Relaxed structures: B6As

One point defect at a time was put into B6As: As-on-B antisite (next to 6 B); As vacancy; B-on-As antisite. The perfect cell has 28 atoms. Its lattice was held, and the atoms relaxed.

A neutral As-on-B antisite (next to 6 B) in B6As (R-3m), 28-atom cell, relaxed in PBE (GPAW):
28
Lattice="3.0771 5.3297 0 3.0771 -5.3297 0 -3.0771 1.7766 -7.9403" pbc="T T T"
B 0 -1.935 -7.657
B -1.683 0.999 -7.652
B 1.683 0.999 -7.652
As 0 0.012 -7.21
B -1.875 2.531 -6.681
B 1.875 2.531 -6.681
As 3.077 1.012 -5.919
B -0.901 3.022 -5.379
B 0.901 3.022 -5.379
B 0 4.484 -5.22
As 0 -0.033 -4.752
B 0 1.917 -4.318
B 1.676 -1.028 -4.235
B 1.401 4.301 -4.235
B 1.691 -2.633 -3.643
B 1.386 2.696 -3.643
B 3.077 -0.277 -3.529
As 3.077 1.704 -3.344
B 3.077 -2.944 -2.58
B 2.119 -1.311 -2.516
B 4.036 -1.311 -2.516
B 0 1.06 -1.474
B 0.93 -0.575 -1.444
B 2.147 4.755 -1.444
As 3.077 1.819 -0.85
B 1.413 0.821 -0.417
B 4.742 0.821 -0.417
B 3.077 3.742 -0.372

A neutral As vacancy in B6As (R-3m), 28-atom cell, spin-polarized, relaxed in PBE (GPAW):
{"group": "R3m", "cell": {"a": 6.154, "c": 23.821}, "sites": [["As", "3a", 0, 0, 0.1987], ["As", "3a", 0, 0, 0.3], ["As", "3a", 0, 0, 0.7909], ["B", "9b", 0.0277, 0.5138, 0.1521], ["B", "9b", 0.031, 0.5155, 0.6536], ["B", "9b", 0.1029, 0.2059, 0.5591], ["B", "9b", 0.106, 0.2121, 0.0611], ["B", "9b", 0.1837, 0.3674, 0.1803], ["B", "9b", 0.1917, 0.3834, 0.6816], ["B", "9b", 0.2023, 0.1011, 0.4416], ["B", "9b", 0.2075, 0.1037, 0.9409]]}

A neutral B-on-As antisite in B6As (R-3m), 28-atom cell, relaxed in PBE (GPAW):
{"group": "R3m", "cell": {"a": 6.154, "c": 23.821}, "sites": [["As", "3a", 0, 0, 0.1998], ["As", "3a", 0, 0, 0.301], ["As", "3a", 0, 0, 0.7904], ["B", "3a", 0, 0, 0.7023], ["B", "9b", 0.0284, 0.5142, 0.1521], ["B", "9b", 0.0349, 0.5174, 0.6539], ["B", "9b", 0.1027, 0.2054, 0.5589], ["B", "9b", 0.1043, 0.2086, 0.0595], ["B", "9b", 0.172, 0.344, 0.6815], ["B", "9b", 0.1832, 0.3664, 0.1803], ["B", "9b", 0.2042, 0.1021, 0.441], ["B", "9b", 0.207, 0.1035, 0.9416]]}
